Computed properties of Ti4ZnPbC2 (P-6m2)

Ti4ZnPbC2 was built from Ti4ZnSiC2 (P-6m2; itself made from Cr2AlC by substitution) by replacing Si by Pb.

How was it computed?
PBE: plane-wave DFT (VASP), gave the structure
PET-OMat-S: machine-learned potential, relaxed for itself
r2SCAN: meta-GGA DFT (VASP), relaxed for itself
PBEsol: plane-wave DFT (GPAW), relaxed for itself

Computing times, on virtual CPUs of a shared server
Method | k-points | One run
PBE (VASP) | 14×14×3 | not given
PBEsol (GPAW) | 14×14×3 | 3.3 min on 2 CPUs
r2SCAN (VASP) | 14×14×3 | not given
PET-OMat-S | n/a | under 1 s on 1 CPU
One run is the wall time to compute the 8-atom cell from scratch, at fixed geometry with those k-points, plus any analysis of its bands, orbitals and charges, which differs between methods.

The density of states is a broadened average over interpolated bands, and can be 20% or more from the value at the Fermi level itself. The formation energy's elemental references include diamond-cubic C.

What does the calculation predict?
Property | PBE | PET-OMat-S | r2SCAN | PBEsol
Formation energy (eV/atom) | −0.589 | −0.586 | −0.674 | −0.619
Volume per atom (Å³) | 14.86 | 14.88 | 14.66 | 14.30
Bulk modulus (GPa) | n/a | 115 | n/a | n/a
Density of states at E_F (states/eV per atom) | 0.49 | n/a | 0.40 | 0.47

It has no band gap in PBE, and the states at the Fermi level are mainly Ti d.

What is known of its stability?
At 0 K, PET-OMat-S finds no imaginary vibration in a supercell of 32 atoms.

Where are the atoms?
The crystal is hexagonal (P-6m2). Its primitive cell in fractional coordinates:
a, b, c = 3.149, 3.149, 13.848 Å; α, β, γ = 90°, 90°, 120°
C 0 0 0.2568
C 0 0 0.7432
Pb 0.6667 0.3333 0
Ti 0.3333 0.6667 0.1767
Ti 0.6667 0.3333 0.6622
Ti 0.6667 0.3333 0.3378
Ti 0.3333 0.6667 0.8233
Zn 0.3333 0.6667 0.5